Computed properties of Tl2PdS2 (Cmc21)

Tl2PdS2 was modelled from K2PdS2 (Immm) by relaxing it anew from a structure of space group Cmc21, then replacing K by Tl.

How was it computed?
We optimised the atoms and lattice with plane-wave r2SCAN in VASP, keeping the symmetry. We then ran the hybrid HSE06 (VASP) on the result. For comparison we relaxed it with PBEsol (VASP) and the machine-learned potential PET-OMat-S.

Computing times, on virtual CPUs of a shared Intel Xeon server
Method | k-points | One run
r2SCAN (VASP) | 7×7×2 | not given
r2SCAN (GPAW) | 7×7×2 | 6.3 min on 8 CPUs
PBEsol (VASP) | 7×7×2 | not given
OFR2 (VASP) | 7×7×2 | not given
TPSS (VASP) | 7×7×2 | not given
PBE0 (VASP) | 4×4×1 | not given
HSE06 (VASP) | 4×4×1 | not given
PET-OMat-S | n/a | under 1 s on 1 CPU
One run is the wall time to compute the 10-atom cell from scratch, at fixed geometry with those k-points, plus any analysis of its bands, orbitals and charges, which differs between methods.

Spin-orbit coupling is left out of the properties listed below, though the crystal holds Tl. The formation energy's elemental references include the S8 molecule.

Where are the atoms?
The crystal is orthorhombic, Cmc21 (No. 36), with a = 3.558 Å, b = 11.858 Å, c = 11.769 Å. Its sites are S 4a (0, 0.0770, 0.7428), 4a (0, 0.2158, 0.5164); Tl 4a (0, 0.0707, 0.0025), 4a (0, 0.6629, 0.2946); Pd 4a (0, 0.3540, 0.1301).

What is known of its stability?
At 0 K, PET-OMat-S finds no imaginary vibration in a supercell of 40 atoms.

What does the calculation predict?
Property | r2SCAN | HSE06 | PBEsol | PET-OMat-S
Band gap (eV) | 0.18 | 0.54 | 0.03 | n/a
Formation energy (eV/atom) | −0.426 | n/a | −0.330 | −0.357
Volume per atom (Å³) | 24.83 | n/a | 23.66 | 25.77
Bulk modulus (GPa) | n/a | n/a | n/a | 28

PBE0 typically makes a semiconductor's gap 0.5 eV too wide. The hybrid PBE0 in the program VASP disagrees on the band gap, giving 1.08 eV.